Relaxed structures: CeAuSb2

In CeAuSb2, every Ce atom was replaced by Y, La or Gd. Each began in the structure of CeAuSb2, and the atoms and the lattice relaxed within its symmetry.

YAuSb2 (P4/nmm), relaxed in PBEsol (VASP):
{"group": "P4/nmm", "origin": 2, "cell": {"a": 4.358, "c": 9.802}, "sites": [["Au", "2b", 0.25, 0.75, 0.5], ["Sb", "2a", 0.25, 0.75, 0], ["Sb", "2c", 0.25, 0.25, 0.3122], ["Y", "2c", 0.25, 0.25, 0.7528]]}
